Relaxed structures: Ba2Al7Ge

In Ba2Al7Ge, every Ge atom was replaced by Si or Sn. Each began in the structure of Ba2Al7Ge, and the atoms and the lattice relaxed within its symmetry.

Ba2Al7Ge (P-4m2), relaxed in optB88-vdW (VASP):
{"group": "P-4m2", "cell": {"a": 4.647, "c": 10.999}, "sites": [["Al", "1a", 0, 0, 0], ["Al", "1b", 0.5, 0.5, 0], ["Al", "1c", 0.5, 0.5, 0.5], ["Al", "2g", 0, 0.5, 0.625], ["Al", "2g", 0, 0.5, 0.8688], ["Ba", "2g", 0, 0.5, 0.253], ["Ge", "1d", 0, 0, 0.5]]}

Ba2Al7Ge (P-4m2), relaxed in OFR2 (VASP):
{"group": "P-4m2", "cell": {"a": 4.596, "c": 10.95}, "sites": [["Al", "1a", 0, 0, 0], ["Al", "1b", 0.5, 0.5, 0], ["Al", "1c", 0.5, 0.5, 0.5], ["Al", "2g", 0, 0.5, 0.6245], ["Al", "2g", 0, 0.5, 0.8685], ["Ba", "2g", 0, 0.5, 0.2535], ["Ge", "1d", 0, 0, 0.5]]}

Ba2Al7Ge (P-4m2), relaxed in AM05 (SIESTA):
{"group": "P-4m2", "cell": {"a": 4.575, "c": 10.94}, "sites": [["Al", "1a", 0, 0, 0], ["Al", "1b", 0.5, 0.5, 0], ["Al", "1c", 0.5, 0.5, 0.5], ["Al", "2g", 0, 0.5, 0.6256], ["Al", "2g", 0, 0.5, 0.8681], ["Ba", "2g", 0, 0.5, 0.2526], ["Ge", "1d", 0, 0, 0.5]]}

Ba2Al7Si (P-4m2), relaxed in PBEsol (our DFT code):
{"group": "P-4m2", "cell": {"a": 4.546, "c": 10.933}, "sites": [["Al", "1a", 0, 0, 0], ["Al", "1b", 0.5, 0.5, 0], ["Al", "1c", 0.5, 0.5, 0.5], ["Al", "2g", 0, 0.5, 0.6232], ["Al", "2g", 0, 0.5, 0.8669], ["Ba", "2g", 0, 0.5, 0.255], ["Si", "1d", 0, 0, 0.5]]}

Ba2Al7Si (P-4m2), relaxed in r2SCAN+SOC (our DFT code):
{"group": "P-4m2", "cell": {"a": 4.596, "c": 11.034}, "sites": [["Al", "1a", 0, 0, 0], ["Al", "1b", 0.5, 0.5, 0], ["Al", "1c", 0.5, 0.5, 0.5], ["Al", "2g", 0, 0.5, 0.6223], ["Al", "2g", 0, 0.5, 0.868], ["Ba", "2g", 0, 0.5, 0.2547], ["Si", "1d", 0, 0, 0.5]]}

Ba2Al7Si (P-4m2), relaxed in HSE06 (our DFT code):
{"group": "P-4m2", "cell": {"a": 4.583, "c": 11.014}, "sites": [["Al", "1a", 0, 0, 0], ["Al", "1b", 0.5, 0.5, 0], ["Al", "1c", 0.5, 0.5, 0.5], ["Al", "2g", 0, 0.5, 0.6229], ["Al", "2g", 0, 0.5, 0.8672], ["Ba", "2g", 0, 0.5, 0.2548], ["Si", "1d", 0, 0, 0.5]]}

Ba2Al7Sn (P-4m2), relaxed in PBEsol (our DFT code):
{"group": "P-4m2", "cell": {"a": 4.634, "c": 11.103}, "sites": [["Al", "1a", 0, 0, 0], ["Al", "1b", 0.5, 0.5, 0], ["Al", "1c", 0.5, 0.5, 0.5], ["Al", "2g", 0, 0.5, 0.6355], ["Al", "2g", 0, 0.5, 0.8734], ["Ba", "2g", 0, 0.5, 0.2457], ["Sn", "1d", 0, 0, 0.5]]}

Ba2Al7Sn (P-4m2), relaxed in optB88-vdW (VASP):
{"group": "P-4m2", "cell": {"a": 4.71, "c": 11.147}, "sites": [["Al", "1a", 0, 0, 0], ["Al", "1b", 0.5, 0.5, 0], ["Al", "1c", 0.5, 0.5, 0.5], ["Al", "2g", 0, 0.5, 0.6353], ["Al", "2g", 0, 0.5, 0.8742], ["Ba", "2g", 0, 0.5, 0.2452], ["Sn", "1d", 0, 0, 0.5]]}

Ba2Al7Sn (P-4m2), relaxed in OFR2 (VASP):
{"group": "P-4m2", "cell": {"a": 4.654, "c": 11.113}, "sites": [["Al", "1a", 0, 0, 0], ["Al", "1b", 0.5, 0.5, 0], ["Al", "1c", 0.5, 0.5, 0.5], ["Al", "2g", 0, 0.5, 0.6346], ["Al", "2g", 0, 0.5, 0.8735], ["Ba", "2g", 0, 0.5, 0.2459], ["Sn", "1d", 0, 0, 0.5]]}

Ba2Al7Sn (P-4m2), relaxed in r2SCAN+SOC (our DFT code):
{"group": "P-4m2", "cell": {"a": 4.688, "c": 11.186}, "sites": [["Al", "1a", 0, 0, 0], ["Al", "1b", 0.5, 0.5, 0], ["Al", "1c", 0.5, 0.5, 0.5], ["Al", "2g", 0, 0.5, 0.6342], ["Al", "2g", 0, 0.5, 0.8738], ["Ba", "2g", 0, 0.5, 0.2457], ["Sn", "1d", 0, 0, 0.5]]}

Ba2Al7Sn (P-4m2), relaxed in HSE06 (our DFT code):
{"group": "P-4m2", "cell": {"a": 4.674, "c": 11.181}, "sites": [["Al", "1a", 0, 0, 0], ["Al", "1b", 0.5, 0.5, 0], ["Al", "1c", 0.5, 0.5, 0.5], ["Al", "2g", 0, 0.5, 0.635], ["Al", "2g", 0, 0.5, 0.8734], ["Ba", "2g", 0, 0.5, 0.2453], ["Sn", "1d", 0, 0, 0.5]]}

Ba2Al7Sn (P-4m2), relaxed in AM05 (SIESTA):
{"group": "P-4m2", "cell": {"a": 4.629, "c": 11.112}, "sites": [["Al", "1a", 0, 0, 0], ["Al", "1b", 0.5, 0.5, 0], ["Al", "1c", 0.5, 0.5, 0.5], ["Al", "2g", 0, 0.5, 0.6357], ["Al", "2g", 0, 0.5, 0.8733], ["Ba", "2g", 0, 0.5, 0.245], ["Sn", "1d", 0, 0, 0.5]]}

Ba2Al7Sn (P-4m2), held on the lattice of Ba2Al7Ge, relaxed in r2SCAN (our DFT code):
{"group": "P-4m2", "cell": {"a": 4.627, "c": 11.034}, "sites": [["Al", "1a", 0, 0, 0], ["Al", "1b", 0.5, 0.5, 0], ["Al", "1c", 0.5, 0.5, 0.5], ["Al", "2g", 0, 0.5, 0.635], ["Al", "2g", 0, 0.5, 0.8736], ["Ba", "2g", 0, 0.5, 0.2456], ["Sn", "1d", 0, 0, 0.5]]}

Ba2Al7Sn (P-4m2), held on the lattice of Ba2Al7Ge, relaxed in PBEsol (our DFT code):
{"group": "P-4m2", "cell": {"a": 4.578, "c": 10.936}, "sites": [["Al", "1a", 0, 0, 0], ["Al", "1b", 0.5, 0.5, 0], ["Al", "1c", 0.5, 0.5, 0.5], ["Al", "2g", 0, 0.5, 0.6361], ["Al", "2g", 0, 0.5, 0.8732], ["Ba", "2g", 0, 0.5, 0.2458], ["Sn", "1d", 0, 0, 0.5]]}

Ba2Al7Sn (P-4m2), held on the lattice of Ba2Al7Ge, relaxed in r2SCAN+SOC (our DFT code):
{"group": "P-4m2", "cell": {"a": 4.627, "c": 11.035}, "sites": [["Al", "1a", 0, 0, 0], ["Al", "1b", 0.5, 0.5, 0], ["Al", "1c", 0.5, 0.5, 0.5], ["Al", "2g", 0, 0.5, 0.6349], ["Al", "2g", 0, 0.5, 0.8735], ["Ba", "2g", 0, 0.5, 0.2457], ["Sn", "1d", 0, 0, 0.5]]}

Ba2Al7Sn (P-4m2), held on the lattice of Ba2Al7Ge, relaxed in HSE06 (our DFT code):
{"group": "P-4m2", "cell": {"a": 4.614, "c": 11.027}, "sites": [["Al", "1a", 0, 0, 0], ["Al", "1b", 0.5, 0.5, 0], ["Al", "1c", 0.5, 0.5, 0.5], ["Al", "2g", 0, 0.5, 0.6356], ["Al", "2g", 0, 0.5, 0.8731], ["Ba", "2g", 0, 0.5, 0.2454], ["Sn", "1d", 0, 0, 0.5]]}
